Crystal record: Rb2SrCdSb2 (P-4m2)

This crystal was modelled from Rb2SrCdAs2 (P-4m2) by replacing As by Sb.

Method
We optimised the atoms and lattice with plane-wave HSE06 in our DFT code, keeping the symmetry. For comparison we relaxed it with r2SCAN (our DFT code), r2SCAN+D4+SOC (our DFT code) and the machine-learned potential PET-OMAD-S.

Computing times, on virtual CPUs of a shared AMD EPYC server
Method | k-points | One run
HSE06 (our DFT code) | 5×5×3 | 90 s on 2 CPUs
HSE06 (VASP) | 3×3×2 | not given
r2SCAN (our DFT code) | 5×5×3 | 44 s on 1 CPU
r2SCAN+D4+SOC (our DFT code) | 5×5×3 | 79 s on 1 CPU
HSEsol (VASP) | 3×3×2 | not given
PET-OMAD-S | n/a | under 1 s on 1 CPU
One run is the wall time to compute the 6-atom cell from scratch, at fixed geometry with those k-points, plus any analysis of its bands, orbitals and charges, which differs between methods. Semilocal runs correct the energies, forces and stresses of HSE06 (VASP) for a coarse k-mesh, and a single run's time leaves them out.

Structure
data_Rb2SrCdSb2
_symmetry_space_group_name_H-M 'P-4m2'
_symmetry_Int_Tables_number 115
_cell_length_a 5.2
_cell_length_b 5.2
_cell_length_c 8.738
_cell_angle_alpha 90
_cell_angle_beta 90
_cell_angle_gamma 90
loop_
_atom_site_label
_atom_site_fract_x
_atom_site_fract_y
_atom_site_fract_z
Sb1 0.5 0 0.2069
Rb1 0 0.5 0.3555
Sr1 0 0 0
Cd1 0.5 0.5 0

Properties
Property | Method and value
Band gap (eV) | HSE06 gives 1.11, r2SCAN gives 0.92, r2SCAN+D4+SOC gives 0.79
Formation energy (eV/atom) | HSE06 gives −0.688, r2SCAN gives −0.759, r2SCAN+D4+SOC gives −0.733, PET-OMAD-S gives −0.593
Volume per atom (Å³) | HSE06 gives 39.38, r2SCAN gives 39.23, r2SCAN+D4+SOC gives 38.70, PET-OMAD-S gives 37.48
Bulk modulus (GPa) | PET-OMAD-S gives 19
Harmonic-mean electron mass (m_e) | r2SCAN gives 0.134, r2SCAN+D4+SOC gives 0.133

In HSE06 the gap is nearly direct; the valence edge is mainly Sb p; the conduction edge is mainly Sb s, Cd s and Sb p. All-electron LDA in the program FLEUR disagrees on the band gap, giving 0.40 eV. WC in the program GPAW disagrees on the band gap, giving 0.50 eV.

Stability
At 0 K, PET-OMAD-S finds no imaginary vibration in a supercell of 48 atoms.